Monoclinic FeCo2Pt from first principles

The starting structure is that of CoPt (P4/mmm), with 1/2 of the Pt replaced by Fe in one ordered arrangement.

The geometry is from PBE (VASP, 450 eV cutoff) under symmetry constraints. Single-point runs followed with r2SCAN (VASP). Values from the machine-learned potential SevenNet-l3i5 follow a separate relaxation.

Computing times, on virtual CPUs of a shared server
Method | k-points | One run
PBE (VASP) | 7×7×5 | 3.1 min on 12 CPUs
r2SCAN (VASP) | 7×7×5 | 14 min on 16 CPUs
SevenNet-l3i5 | n/a | under 1 s on 1 CPU
One run is the wall time to compute the 12-atom cell from scratch, at fixed geometry with those k-points, plus any analysis of its bands, orbitals and charges, which differs between methods.

The density of states is a broadened average over interpolated bands, and can be 20% or more from the value at the Fermi level itself. The spins were started parallel, and another order may lie lower. The k-mesh alone can make changes of about 3% in the density of states, so its trend here is hardly resolved.

The crystal is monoclinic (Cm). Its primitive cell in POSCAR format:
FeCo2Pt
1.0
-0.1214 -2.6395 -4.4726
-0.1214 2.6395 -4.4726
6.3558 0 0.0001
Fe Co Pt
3 6 3
Direct
0.6653 0.6653 0.6643
0.3321 0.3321 0.3376
0.1663 0.1663 0.6655
0.5006 0.0038 0.9894
0.0038 0.5006 0.9894
0.8426 0.3253 0.3448
0.6577 0.1707 0.6642
0.3253 0.8426 0.3448
0.1707 0.6577 0.6642
0.5025 0.5025 0.0038
0.0046 0.0046 0.9932
0.8285 0.8285 0.3389

Property | PBE | SevenNet-l3i5 | r2SCAN
Formation energy (eV/atom) | −0.046 | −0.075 | n/a
Spin moment per atom (μB) | 1.61 | n/a | 1.79
Volume per atom (Å³) | 12.51 | 12.34 | n/a
Bulk modulus (GPa) | n/a | 194 | n/a
Density of states within 0.4 eV of E_F (states/eV per atom) | 1.10 | n/a | 0.82

It has no band gap in PBE, and the states at the Fermi level are mainly Co d.

At 0 K, SevenNet-l3i5 finds no imaginary vibration in a supercell of 48 atoms.